Relaxed structures: WMoS3Te

One point defect at a time was put into WMoS3Te: Mo vacancy (site 1 of 2); W-on-Mo antisite (site 2 of 2); S-on-Te antisite. The perfect cell has 24 atoms. Its lattice was held, and the atoms relaxed.

A neutral Mo vacancy (site 1 of 2) in WMoS3Te (Imm2), 24-atom cell, spin-polarized, relaxed in PBE+D3(BJ) (VASP):
23
Lattice="3.235 0 -5.5581 3.235 0 5.5581 -1.6175 -12.8329 -2.779" pbc="T T T"
W 1.616 -6.41 -4.694
S 1.589 -11.314 -4.586
Te 3.237 -8.42 -3.757
S 3.238 -4.91 -3.771
Mo 3.187 0 -3.625
W 0.003 -6.422 -1.922
W 3.233 -6.423 -1.915
S -0.001 -11.31 -1.778
S 3.207 -1.519 -1.807
S 3.234 -11.291 -1.742
S 1.616 -7.927 -0.994
S 4.856 -7.923 -0.992
Te 1.618 -4.398 -0.986
Te 4.854 -4.413 -0.978
Mo 1.617 0 -0.904
W 1.621 -6.411 0.857
S 1.644 -11.315 0.973
S 1.617 -1.523 1.001
S 4.851 -1.542 1.037
Te 3.235 -8.435 1.793
S 3.234 -4.906 1.785
Mo 3.281 0 1.933
S 3.261 -1.518 3.752

A neutral W-on-Mo antisite (site 2 of 2) in WMoS3Te (Imm2), 24-atom cell, relaxed in PBE+D3(BJ) (VASP):
24
Lattice="3.235 0 -5.5581 3.235 0 5.5581 -1.6175 -12.8329 -2.779" pbc="T T T"
S 1.617 -11.293 -4.623
W 1.618 -6.409 -4.647
Te 3.235 -8.39 -3.726
S 3.235 -4.903 -3.714
Mo 3.235 0 -3.69
W 0 -6.424 -1.868
W 3.235 -6.424 -1.868
S 0.002 -11.283 -1.829
S 3.233 -11.283 -1.829
S 3.235 -1.54 -1.844
S 1.618 -7.93 -0.935
S 4.853 -7.93 -0.935
Te 1.618 -4.443 -0.947
Te 4.852 -4.443 -0.947
Mo 1.623 0 -0.913
Mo 4.847 0 -0.913
S 1.617 -11.294 0.934
W 1.617 -6.409 0.912
S 1.619 -1.55 0.95
S 4.851 -1.55 0.95
Te 3.235 -8.39 1.832
S 3.235 -4.903 1.844
W 3.235 0 1.861
S 3.235 -1.539 3.713

A neutral S-on-Te antisite in WMoS3Te (Imm2), 24-atom cell, relaxed in PBE+D3(BJ) (VASP):
24
Lattice="3.235 0 -5.5581 3.235 0 5.5581 -1.6175 -12.8329 -2.779" pbc="T T T"
S 1.62 -11.315 -4.629
W 1.618 -6.354 -4.638
Te 3.24 -8.328 -3.715
S 3.236 -4.842 -3.709
Mo 3.236 -0.023 -3.702
S 0 -11.306 -1.836
S 3.235 -11.31 -1.839
W 0.027 -6.362 -1.846
W 3.209 -6.362 -1.846
S 3.225 -1.562 -1.847
S 1.618 -7.921 -0.925
S 4.853 -7.862 -0.935
S 1.618 -4.784 -0.943
Te 4.853 -4.394 -0.944
Mo 1.617 -0.016 -0.916
Mo 4.852 -0.026 -0.919
S 1.615 -11.315 0.929
W 1.618 -6.35 0.891
S 1.617 -1.574 0.933
S 4.852 -1.567 0.943
Te 3.23 -8.328 1.843
S 3.234 -4.842 1.849
Mo 3.233 -0.024 1.856
S 3.244 -1.563 3.711
